Relaxed structures: In2Al2PAs3

A uniaxial stress strained In2Al2PAs3 along [010]. Positive strain is tensile. Indices refer to the conventional cell of the ordered crystal (Cm). The atoms and the rest of the lattice relaxed, so that the only stress is the imposed one.

In2Al2PAs3 (Cm), -0.8% uniaxial strain along [010], relaxed in PBEsol (VASP):
{"group": "Cm", "cell": {"a": 13.687, "b": 4.078, "c": 7.154, "beta": 99.86}, "sites": [["Al", "2a", 0.0033, 0.5, 0.5045], ["Al", "2a", 0.2506, 0, 0.7539], ["As", "2a", 0.0583, 0.5, 0.198], ["As", "2a", 0.068, 0, 0.6762], ["As", "2a", 0.3215, 0, 0.4587], ["In", "2a", 0.2526, 0.5, 0.2485], ["In", "2a", 0.4924, 0.5, 0.9898], ["P", "2a", 0.3032, 0.5, 0.9204]]}

In2Al2PAs3 (Cm), -1.6% uniaxial strain along [010], relaxed in PBEsol (VASP):
{"group": "Cm", "cell": {"a": 13.699, "b": 4.045, "c": 7.174, "beta": 99.67}, "sites": [["Al", "2a", 0.0031, 0.5, 0.504], ["Al", "2a", 0.2505, 0, 0.7535], ["As", "2a", 0.0585, 0.5, 0.1985], ["As", "2a", 0.0682, 0, 0.6767], ["As", "2a", 0.3216, 0, 0.4591], ["In", "2a", 0.2524, 0.5, 0.248], ["In", "2a", 0.4923, 0.5, 0.9892], ["P", "2a", 0.3034, 0.5, 0.921]]}

In2Al2PAs3 (Cm), -2.4% uniaxial strain along [010], relaxed in PBEsol (VASP):
{"group": "Cm", "cell": {"a": 13.712, "b": 4.012, "c": 7.194, "beta": 99.49}, "sites": [["Al", "2a", 0.0029, 0.5, 0.5035], ["Al", "2a", 0.2504, 0, 0.7531], ["As", "2a", 0.0586, 0.5, 0.199], ["As", "2a", 0.0684, 0, 0.6772], ["As", "2a", 0.3217, 0, 0.4595], ["In", "2a", 0.2521, 0.5, 0.2474], ["In", "2a", 0.4922, 0.5, 0.9886], ["P", "2a", 0.3037, 0.5, 0.9216]]}

In2Al2PAs3 (Cm), -2.4% uniaxial strain along [010], other dimensions held, relaxed in PBEsol (VASP):
{"group": "Cm", "cell": {"a": 13.674, "b": 4.012, "c": 7.134, "beta": 100.05}, "sites": [["Al", "2a", 0.003, 0.5, 0.5036], ["Al", "2a", 0.2504, 0, 0.7532], ["As", "2a", 0.0586, 0.5, 0.199], ["As", "2a", 0.0685, 0, 0.6771], ["As", "2a", 0.3219, 0, 0.46], ["In", "2a", 0.2521, 0.5, 0.2475], ["In", "2a", 0.492, 0.5, 0.9882], ["P", "2a", 0.3035, 0.5, 0.9214]]}
